Relaxed structures: Hf2NbVN4

A uniaxial stress strained Hf2NbVN4 along [010]. Positive strain is tensile. Indices refer to the conventional cell of the ordered crystal (C2/m). On the hexagonal axes of the simpler crystal in which V and Nb aren't told apart, [010] is of the type <11-20>. The atoms and the rest of the lattice relaxed, so that the only stress is the imposed one.

Hf2NbVN4 (C2/m), -1.6% uniaxial strain along [010], spin-polarized, relaxed in PBEsol:
{"group": "C2/m", "cell": {"a": 10.228, "b": 3.067, "c": 5.415, "beta": 100.47}, "sites": [["Hf", "4i", 0.2493, 0, 0.2468], ["N", "4i", 0.1203, 0, 0.8803], ["N", "4i", 0.1241, 0.5, 0.3679], ["Nb", "2c", 0, 0, 0.5], ["V", "2b", 0, 0.5, 0]]}

Hf2NbVN4 (C2/m), -0.8% uniaxial strain along [010], spin-polarized, relaxed in PBEsol:
{"group": "C2/m", "cell": {"a": 10.195, "b": 3.092, "c": 5.405, "beta": 100.32}, "sites": [["Hf", "4i", 0.2492, 0, 0.2468], ["N", "4i", 0.1205, 0, 0.8801], ["N", "4i", 0.1241, 0.5, 0.3679], ["Nb", "2c", 0, 0, 0.5], ["V", "2b", 0, 0.5, 0]]}

Hf2NbVN4 (C2/m), +0.8% uniaxial strain along [010], spin-polarized, relaxed in PBEsol:
{"group": "C2/m", "cell": {"a": 10.134, "b": 3.142, "c": 5.384, "beta": 100.02}, "sites": [["Hf", "4i", 0.249, 0, 0.2468], ["N", "4i", 0.1209, 0, 0.8796], ["N", "4i", 0.124, 0.5, 0.368], ["Nb", "2c", 0, 0, 0.5], ["V", "2b", 0, 0.5, 0]]}

Hf2NbVN4 (C2/m), +1.6% uniaxial strain along [010], spin-polarized, relaxed in PBEsol:
{"group": "C2/m", "cell": {"a": 10.104, "b": 3.166, "c": 5.373, "beta": 99.89}, "sites": [["Hf", "4i", 0.2489, 0, 0.2468], ["N", "4i", 0.121, 0, 0.8793], ["N", "4i", 0.124, 0.5, 0.3679], ["Nb", "2c", 0, 0, 0.5], ["V", "2b", 0, 0.5, 0]]}

Hf2NbVN4 (C2/m), +1.6% uniaxial strain along [010], other dimensions held, spin-polarized, relaxed in PBEsol:
{"group": "C2/m", "cell": {"a": 10.164, "b": 3.166, "c": 5.394, "beta": 100.17}, "sites": [["Hf", "4i", 0.2487, 0, 0.2468], ["N", "4i", 0.1213, 0, 0.8791], ["N", "4i", 0.1241, 0.5, 0.3681], ["Nb", "2c", 0, 0, 0.5], ["V", "2b", 0, 0.5, 0]]}
